Relaxed structures: Ni2GeO4

In Ni2GeO4, one Ge atom in 4 was replaced by Li or Au. All runs used one cell of 28 atoms, in which the atoms and the lattice relaxed.

Li substituting for Ge in Ni2GeO4 (Fd-3m), 1 in 4, spin-polarized, relaxed in r2SCAN:
{"group": "P-4m2", "cell": {"a": 5.741, "c": 8.356}, "sites": [["Ge", "1c", 0.5, 0.5, 0.5], ["Ge", "2g", 0, 0.5, 0.7533], ["Li", "1a", 0, 0, 0], ["Ni", "4j", 0, 0.2511, 0.3745], ["Ni", "4k", 0.2441, 0.5, 0.1291], ["O", "4j", 0, 0.2512, 0.6269], ["O", "4j", 0, 0.2805, 0.141], ["O", "4k", 0.2511, 0.5, 0.3768], ["O", "4k", 0.2589, 0.5, 0.8772]]}

Li substituting for Ge in Ni2GeO4 (Fd-3m), 1 in 4, spin-polarized, relaxed in PBEsol:
{"group": "P-4m2", "cell": {"a": 5.732, "c": 8.318}, "sites": [["Ge", "1c", 0.5, 0.5, 0.5], ["Ge", "2g", 0, 0.5, 0.7534], ["Li", "1a", 0, 0, 0], ["Ni", "4j", 0, 0.2503, 0.3733], ["Ni", "4k", 0.2437, 0.5, 0.1284], ["O", "4j", 0, 0.2481, 0.6244], ["O", "4j", 0, 0.2802, 0.1433], ["O", "4k", 0.2476, 0.5, 0.3762], ["O", "4k", 0.2611, 0.5, 0.879]]}

Li substituting for Ge in Ni2GeO4 (Fd-3m), 1 in 4, spin-polarized, relaxed in r2SCAN+rVV10:
{"group": "P-4m2", "cell": {"a": 5.724, "c": 8.326}, "sites": [["Ge", "1c", 0.5, 0.5, 0.5], ["Ge", "2g", 0, 0.5, 0.7534], ["Li", "1a", 0, 0, 0], ["Ni", "4j", 0, 0.2509, 0.3744], ["Ni", "4k", 0.2441, 0.5, 0.1287], ["O", "4j", 0, 0.2511, 0.6264], ["O", "4j", 0, 0.2795, 0.1403], ["O", "4k", 0.2508, 0.5, 0.3764], ["O", "4k", 0.2592, 0.5, 0.8774]]}

Au substituting for Ge in Ni2GeO4 (Fd-3m), 1 in 4, spin-polarized, relaxed in r2SCAN (doubtful):
{"group": "P-4m2", "cell": {"a": 5.824, "c": 8.395}, "sites": [["Au", "1a", 0, 0, 0], ["Ge", "1c", 0.5, 0.5, 0.5], ["Ge", "2g", 0, 0.5, 0.7536], ["Ni", "4j", 0, 0.2536, 0.3808], ["Ni", "4k", 0.2504, 0.5, 0.1324], ["O", "4j", 0, 0.2511, 0.627], ["O", "4j", 0, 0.2851, 0.1516], ["O", "4k", 0.2512, 0.5, 0.3794], ["O", "4k", 0.2514, 0.5, 0.8783]]}

Au substituting for Ge in Ni2GeO4 (Fd-3m), 1 in 4, spin-polarized, relaxed in PBEsol:
{"group": "P-4m2", "cell": {"a": 5.773, "c": 8.447}, "sites": [["Au", "1a", 0, 0, 0], ["Ge", "1c", 0.5, 0.5, 0.5], ["Ge", "2g", 0, 0.5, 0.7557], ["Ni", "4j", 0, 0.2522, 0.3803], ["Ni", "4k", 0.2501, 0.5, 0.1343], ["O", "4j", 0, 0.2491, 0.6265], ["O", "4j", 0, 0.2914, 0.1548], ["O", "4k", 0.2488, 0.5, 0.3786], ["O", "4k", 0.2585, 0.5, 0.8809]]}

Au substituting for Ge in Ni2GeO4 (Fd-3m), 1 in 4, spin-polarized, relaxed in r2SCAN+rVV10 (doubtful):
{"group": "P-4m2", "cell": {"a": 5.806, "c": 8.372}, "sites": [["Au", "1a", 0, 0, 0], ["Ge", "1c", 0.5, 0.5, 0.5], ["Ge", "2g", 0, 0.5, 0.7539], ["Ni", "4j", 0, 0.2534, 0.3809], ["Ni", "4k", 0.2505, 0.5, 0.1322], ["O", "4j", 0, 0.2509, 0.6269], ["O", "4j", 0, 0.2848, 0.1517], ["O", "4k", 0.251, 0.5, 0.3791], ["O", "4k", 0.2517, 0.5, 0.8789]]}
